Relaxed structures: TiMoSi4

One point defect at a time was put into TiMoSi4: Ti vacancy; Mo vacancy. The perfect cell has 24 atoms. Its lattice was held, and the atoms relaxed.

TiMoSi4 (P2/c), relaxed in r2SCAN (VASP):
{"group": "P2/c", "cell": {"a": 5.923, "b": 4.662, "c": 5.938, "beta": 92.28}, "sites": [["Mo", "2e", 0, 0.1322, 0.25], ["Si", "4g", 0.1601, 0.3747, 0.9098], ["Si", "4g", 0.3445, 0.1255, 0.5962], ["Ti", "2f", 0.5, 0.3767, 0.25]]}

A neutral Ti vacancy in TiMoSi4 (P2/c), 24-atom cell, relaxed in r2SCAN (VASP):
23
Lattice="-5.9225 4.6623 0.0156 5.9225 4.6623 -0.0156 0.2209 -4.6623 -5.9335" pbc="T T T"
Si 2.206 0.655 -5.512
Si -0.768 -2.902 -5.423
Si -0.753 1.75 -5.411
Si -3.693 0.591 -5.343
Mo 0.166 -0.579 -4.45
Ti -2.815 2.944 -4.477
Mo 0.166 4.052 -4.45
Ti 3.147 2.944 -4.424
Si 4.024 0.591 -3.558
Si -4.823 1.761 -3.461
Si 1.084 1.75 -3.489
Si -1.874 0.655 -3.388
Si -1.02 2.821 -2.456
Si 2.032 4.063 -2.451
Si 5.077 2.91 -2.445
Si -3.803 4.062 -2.399
Mo 0.043 0.596 -1.499
Ti 3.017 1.752 -1.491
Mo 0.068 5.258 -1.468
Si -2.009 4.062 -0.552
Si 0.956 2.91 -0.538
Si 4.001 4.063 -0.531
Si 1.131 7.483 -0.511

A neutral Ti vacancy in TiMoSi4 (P2/c), 24-atom cell, relaxed in PBEsol (VASP):
23
Lattice="-5.898 4.6507 0.0395 5.898 4.6507 -0.0395 0.244 -4.6507 -5.9082" pbc="T T T"
Si 2.224 0.652 -5.502
Si -0.762 -2.893 -5.411
Si -0.736 1.745 -5.387
Si -3.668 0.593 -5.316
Mo 0.183 -0.575 -4.431
Ti -2.78 2.937 -4.442
Ti 3.146 2.937 -4.42
Mo 0.183 4.043 -4.431
Si 4.034 0.593 -3.546
Si 1.102 1.745 -3.475
Si -1.858 0.652 -3.361
Si -4.77 1.757 -3.412
Si 5.06 2.898 -2.465
Si -1.003 2.819 -2.44
Si 2.039 4.049 -2.447
Si -3.781 4.058 -2.392
Mo 0.055 0.587 -1.487
Ti 3.01 1.747 -1.497
Mo 0.067 5.238 -1.467
Si 0.96 2.898 -0.529
Si 3.981 4.049 -0.547
Si -1.995 4.058 -0.523
Si 1.125 7.47 -0.514

A neutral Mo vacancy in TiMoSi4 (P2/c), 24-atom cell, relaxed in r2SCAN (VASP) (doubtful: the result may have an error that comes from the set-up or the analysis):
23
Lattice="-5.9225 4.6623 0.0156 5.9225 4.6623 -0.0156 0.2209 -4.6623 -5.9335" pbc="T T T"
Si -0.772 1.656 -5.531
Si -0.735 -2.912 -5.378
Si -3.72 0.591 -5.378
Si 2.243 0.585 -5.356
Ti 3.127 2.931 -4.458
Mo 0.178 4.04 -4.456
Mo 0.154 -0.623 -4.444
Ti -2.796 2.905 -4.442
Si 4.011 0.585 -3.56
Si -1.871 0.591 -3.507
Si 1.067 1.75 -3.522
Si -4.82 1.656 -3.353
Si -0.861 2.928 -2.46
Si 1.985 4.148 -2.453
Si 5.089 2.888 -2.442
Si -3.781 4.077 -2.385
Mo 0.055 0.598 -1.483
Ti -2.895 1.788 -1.463
Ti 3.005 1.788 -1.504
Si 3.891 4.077 -0.582
Si 0.971 2.928 -0.507
Si -1.875 4.148 -0.513
Si 0.944 7.551 -0.54

A neutral Mo vacancy in TiMoSi4 (P2/c), 24-atom cell, relaxed in PBEsol (VASP) (doubtful: the result may have an error that comes from the set-up or the analysis):
23
Lattice="-5.898 4.6507 0.0395 5.898 4.6507 -0.0395 0.244 -4.6507 -5.9082" pbc="T T T"
Si -0.747 1.657 -5.502
Si -0.723 -2.903 -5.358
Si 2.242 0.586 -5.36
Si -3.684 0.59 -5.346
Ti 3.132 2.925 -4.451
Mo 0.174 -0.622 -4.419
Ti -2.766 2.898 -4.411
Mo 0.192 4.029 -4.444
Si -1.848 0.59 -3.477
Si 4.022 0.586 -3.542
Si 1.089 1.747 -3.504
Si -4.785 1.657 -3.32
Si -0.854 2.917 -2.454
Si 5.059 2.882 -2.457
Si -3.764 4.063 -2.374
Si 1.986 4.136 -2.448
Mo 0.061 0.595 -1.477
Ti 2.996 1.781 -1.506
Ti -2.874 1.781 -1.448
Si 3.887 4.063 -0.58
Si 0.976 2.917 -0.5
Si -1.864 4.136 -0.507
Si 0.961 7.532 -0.537
